Computed properties of KNaPt4Se3S3 (Cm)

KNaPt4Se3S3 was modelled from K2Pt4Se3S3 (Cm; itself made from KPt2S3 by substitution) by replacing 50% of the K by Na in an ordered pattern.

How was it computed?
We optimised the atoms and lattice with plane-wave PBE in GPAW, keeping the symmetry. We then ran the hybrid HSE06 (VASP) and mBJ (VASP) on the result. For comparison we relaxed it with the machine-learned potential MACE-MPA-0.

Computing times, on virtual CPUs of a shared server
Method | k-points | One run
PBE (GPAW) | 4×4×4 | 4.1 min on 2 CPUs
mBJ (VASP) | 4×4×4 | not given
HSE06 (VASP) | 2×2×2 | not given
MACE-MPA-0 | n/a | under 1 s on 1 CPU
One run is the wall time to compute the 12-atom cell from scratch, at fixed geometry with those k-points, plus any analysis of its bands, orbitals and charges, which differs between methods.

Spin-orbit coupling is left out of the properties listed below, though the crystal holds Pt. The formation energy's elemental references include the S8 molecule.

Where are the atoms?
Monoclinic, Cm (No. 8), with a = 12.712 Å, b = 7.322 Å, c = 7.605 Å, β = 124.9°
S 2a (0.7293, 0, 0.681), 4b (0.0191, 0.244, 0.310)
Na 2a (0.7167, 0, 0.129)
K 2a (0.3146, 0, 0.913)
Se 4b (0.4801, 0.256, 0.695), 2a (0.2561, 0, 0.295)
Pt 2a (0.4986, 0, 0.493), 4b (0.2426, 0.257, 0.493), 2a (0.0011, 0, 0.493)

What does the calculation predict?
Band gap (eV): PBE gives 0.98, HSE06 gives 1.75, mBJ gives 1.47
Formation energy (eV/atom): PBE gives −0.622, MACE-MPA-0 gives −0.623
Volume per atom (Å³): PBE gives 24.20, MACE-MPA-0 gives 24.00
Bulk modulus (GPa): MACE-MPA-0 gives 22

In PBE the gap is nearly direct; the valence edge is mainly Pt d, S p and Se p.

What is known of its stability?
At 0 K, MACE-MPA-0 finds no imaginary vibration at the zone centre. Its PBE energy of mixing from K2Pt4Se3S3 and Na2Pt4Se3S3 in the Cm structure is +5 meV/atom.